Mg2HfZrN4 (P2/m)

The starting structure is a calculated one from the Alexandria database (agm004844310).

How was it computed?
We optimised the atoms and lattice with plane-wave HSE06 in our DFT code, keeping the symmetry. We then ran TPSS (Quantum ESPRESSO) on the result. For comparison we relaxed it with r2SCAN (our DFT code) and the machine-learned potential PET-OMat-S.

Computing times, on virtual CPUs of a shared Intel Xeon server
Method | k-points | One run
HSE06 (our DFT code) | 4×7×4 | 3.3 min on 1 CPU
r2SCAN (our DFT code) | 5×8×5 | 86 s on 1 CPU
TPSS (Quantum ESPRESSO) | 5×8×5 | not given
MS-PBEl (VASP) | 5×8×5 | not given
DD-r2SCANH (our DFT code) | 3×5×3 | 88 s on 1 CPU
PET-OMat-S | n/a | under 1 s on 1 CPU
One run is the wall time to compute the 8-atom cell from scratch, at fixed geometry with those k-points, plus any analysis of its bands, orbitals and charges, which differs between methods. One run of DD-r2SCANH (our DFT code) leaves out the run for its permittivity. Semilocal runs correct the energies, forces and stresses of HSE06 (our DFT code) for a coarse k-mesh, and a single run's time leaves them out.

What does the calculation predict?
Property | Method and value
Band gap (eV) | HSE06 gives 2.12, r2SCAN gives 1.50, TPSS gives 1.19
Formation energy (eV/atom) | HSE06 gives −1.498, r2SCAN gives −1.633, PET-OMat-S gives −1.482
Volume per atom (Å³) | HSE06 gives 11.28, r2SCAN gives 11.34, PET-OMat-S gives 11.48
Bulk modulus (GPa) | PET-OMat-S gives 175
Harmonic-mean hole mass (m_e) | r2SCAN gives 0.48
Shear modulus (GPa) | PET-OMat-S gives 123
Debye temperature from elasticity (K) | PET-OMat-S gives 623

In HSE06 the gap is direct.

What is known of its stability?
At 0 K, HSE06 finds no imaginary vibration at the zone centre.

Where are the atoms?
data_Mg2HfZrN4
_symmetry_space_group_name_H-M 'P2/m'
_symmetry_Int_Tables_number 10
_cell_length_a 5.435
_cell_length_b 3.193
_cell_length_c 5.53
_cell_angle_alpha 90
_cell_angle_beta 109.83
_cell_angle_gamma 90
loop_
_atom_site_label
_atom_site_fract_x
_atom_site_fract_y
_atom_site_fract_z
N1 0.7368 0 0.2443
N2 0.2634 0.5 0.2532
Mg1 0 0 0
Mg2 0 0.5 0.5
Zr1 0.5 0 0.5
Hf1 0.5 0.5 0

Hf has 6 N at 2.20 Å; Mg has 6 N at 2.28 to 2.29 Å; Zr has 6 N at 2.21 Å.